Relaxed structures: HgZn2Te3

Films of HgZn2Te3 with (11-20) faces were cut to different thicknesses. Each has the bulk's composition, and bare surfaces. Indices refer to the conventional cell of the ordered crystal (P3m1). On the cubic axes of the simpler crystal in which Zn and Hg aren't told apart, (11-20) is of the type {110}. The in-plane lattice was held at the bulk's, and all atoms relaxed.

HgZn2Te3 (P3m1), relaxed in r2SCAN (VASP):
{"group": "P3m1", "cell": {"a": 4.424, "c": 10.896}, "sites": [["Hg", "1a", 0, 0, 0.4947], ["Te", "1a", 0, 0, 0.2367], ["Te", "1b", "1/3", "2/3", 0.5992], ["Te", "1c", "2/3", "1/3", 0.9174], ["Zn", "1b", "1/3", "2/3", 0.8413], ["Zn", "1c", "2/3", "1/3", 0.1608]]}

The (11-20) surface of HgZn2Te3 (P3m1), 4.4 Å film, relaxed in r2SCAN (VASP):
12
Lattice="10.8951 0 0 0 7.663 0 0 0 15.1965" pbc="T T F"
Te 4.256 1.463 6.089
Te 8.145 4.062 6.346
Te 0.806 6.532 6.367
Zn 1.937 1.071 7.195
Hg 5.528 3.662 7.273
Zn 9.289 6.2 7.297
Zn 9.289 2.368 7.9
Hg 5.528 7.493 7.924
Zn 1.937 4.902 8.002
Te 0.806 2.7 8.829
Te 8.145 0.231 8.851
Te 4.256 5.294 9.108

The (11-20) surface of HgZn2Te3 (P3m1), 6.6 Å film, relaxed in r2SCAN (VASP):
18
Lattice="10.8951 0 0 0 7.663 0 0 0 17.393" pbc="T T F"
Te 4.361 1.239 6.135
Te 8.354 3.877 6.39
Te 0.872 6.424 6.406
Hg 5.644 3.593 6.867
Zn 1.916 1.069 6.976
Zn 9.276 6.202 7.077
Te 8.089 0.206 8.697
Hg 5.131 0.31 8.697
Te 0.838 2.71 8.697
Zn 9.042 2.735 8.697
Te 4.297 5.239 8.697
Zn 1.641 5.298 8.697
Zn 9.276 6.202 10.316
Zn 1.916 1.069 10.417
Hg 5.644 3.593 10.526
Te 8.354 3.877 11.003
Te 0.872 6.424 10.987
Te 4.361 1.239 11.258

The (11-20) surface of HgZn2Te3 (P3m1), 8.8 Å film, relaxed in r2SCAN (VASP):
24
Lattice="10.8951 0 0 0 7.663 0 0 0 19.5896" pbc="T T F"
Te 4.299 1.331 5.99
Te 8.324 3.87 6.375
Te 0.908 6.408 6.389
Hg 5.627 3.572 6.99
Zn 1.948 1.031 7.069
Zn 9.345 6.131 7.155
Hg 5.344 0.086 8.255
Zn 9.055 2.673 8.597
Zn 1.709 5.224 8.593
Te 8.178 0.134 8.762
Te 0.841 2.667 8.768
Te 4.344 5.187 8.847
Te 4.344 1.356 10.743
Te 8.178 3.966 10.828
Te 0.841 6.498 10.821
Zn 1.709 1.392 10.996
Zn 9.055 6.505 10.993
Hg 5.344 3.917 11.335
Zn 9.345 2.299 12.434
Zn 1.948 4.863 12.521
Hg 5.627 7.404 12.6
Te 8.324 0.039 13.215
Te 0.908 2.577 13.201
Te 4.299 5.163 13.6
